Relaxed structures: In4Se3S

One point defect at a time was put into In4Se3S: In-on-Se antisite (site 1 of 3); In vacancy (site 4 of 4). The perfect cell has 32 atoms. Its lattice was held, and the atoms relaxed.

In4Se3S (R3m), relaxed in r2SCAN+D3(BJ):
{"group": "R3m", "cell": {"a": 3.985, "c": 50.13}, "sites": [["In", "3a", 0, 0, 0.0549], ["In", "3a", 0, 0, 0.502], ["In", "3a", 0, 0, 0.5577], ["In", "3a", 0, 0, 0.9994], ["S", "3a", 0, 0, 0.9129], ["Se", "3a", 0, 0, 0.3072], ["Se", "3a", 0, 0, 0.4139], ["Se", "3a", 0, 0, 0.8098]]}

In4Se3S (R3m), relaxed in rVV10:
{"group": "R3m", "cell": {"a": 4.074, "c": 49.675}, "sites": [["In", "3a", 0, 0, 0.0014], ["In", "3a", 0, 0, 0.4415], ["In", "3a", 0, 0, 0.4987], ["In", "3a", 0, 0, 0.9444], ["S", "3a", 0, 0, 0.0858], ["Se", "3a", 0, 0, 0.1916], ["Se", "3a", 0, 0, 0.5847], ["Se", "3a", 0, 0, 0.6943]]}

A neutral In-on-Se antisite (site 1 of 3) in In4Se3S (R3m), 32-atom cell, relaxed in r2SCAN+D3(BJ):
{"group": "R3m", "cell": {"a": 7.97, "c": 50.13}, "sites": [["In", "3a", 0, 0, 0.2068], ["In", "3a", 0, 0, 0.445], ["In", "3a", 0, 0, 0.5006], ["In", "3a", 0, 0, 0.94], ["In", "3a", 0, 0, 0.9966], ["In", "9b", 0.0007, 0.5004, 0.9979], ["In", "9b", 0.0034, 0.5017, 0.4449], ["In", "9b", 0.1674, 0.3348, 0.2756], ["In", "9b", 0.1725, 0.345, 0.8343], ["S", "3a", 0, 0, 0.5866], ["S", "9b", 0.1709, 0.3419, 0.9189], ["Se", "3a", 0, 0, 0.0865], ["Se", "3a", 0, 0, 0.6898], ["Se", "9b", 0.0017, 0.5008, 0.6896], ["Se", "9b", 0.0022, 0.5011, 0.0855], ["Se", "9b", 0.1672, 0.3345, 0.5258]]}

A neutral In-on-Se antisite (site 1 of 3) in In4Se3S (R3m), 32-atom cell, relaxed in rVV10:
{"group": "R3m", "cell": {"a": 8.149, "c": 49.675}, "sites": [["In", "3a", 0, 0, 0.0024], ["In", "3a", 0, 0, 0.0607], ["In", "3a", 0, 0, 0.4989], ["In", "3a", 0, 0, 0.556], ["In", "3a", 0, 0, 0.7917], ["In", "9b", 0.0033, 0.5017, 0.0578], ["In", "9b", 0.0117, 0.5059, 0.499], ["In", "9b", 0.1668, 0.3337, 0.3341], ["In", "9b", 0.168, 0.3361, 0.89], ["S", "3a", 0, 0, 0.4144], ["S", "9b", 0.0109, 0.5055, 0.4151], ["Se", "3a", 0, 0, 0.3082], ["Se", "3a", 0, 0, 0.9158], ["Se", "9b", 0.0017, 0.5008, 0.8066], ["Se", "9b", 0.1676, 0.3351, 0.6418], ["Se", "9b", 0.1683, 0.3365, 0.2498]]}

A neutral In vacancy (site 4 of 4) in In4Se3S (R3m), 32-atom cell, spin-polarized, relaxed in r2SCAN+D3(BJ):
31
Lattice="-3.9852 6.9025 0 -3.9852 -6.9025 0 -3.9852 -2.3008 16.7101" pbc="T T T"
In -2.033 -3.421 0.047
In -4.035 0.029 0.033
In -0.047 0.019 0.047
In -2.031 3.473 0.055
Se -4.024 -2.267 1.326
Se -6.029 1.18 1.328
Se -2.042 1.167 1.326
Se -4.024 4.624 1.339
S -6.096 -3.386 4.341
S -4.322 0.191 4.385
S -8.345 0.073 4.654
S -6.231 3.735 4.653
In -6.245 -1.114 5.495
In -4.154 2.509 5.496
In -4.203 -4.479 5.699
In -2.465 -0.881 5.717
In -7.755 -4.705 8.23
In -5.784 -1.29 8.23
Se -3.151 -0.485 8.277
In -7.726 2.157 8.451
Se -5.799 -3.558 9.586
Se -7.664 -0.17 9.565
Se -5.68 3.258 9.571
Se -7.98 -4.603 12.687
Se -9.99 -1.135 12.662
Se -5.982 -1.142 12.686
Se -7.975 2.303 12.689
In -7.996 -2.286 13.945
In -5.987 -5.747 13.969
In -3.995 -2.296 13.969
In -5.987 1.156 13.975
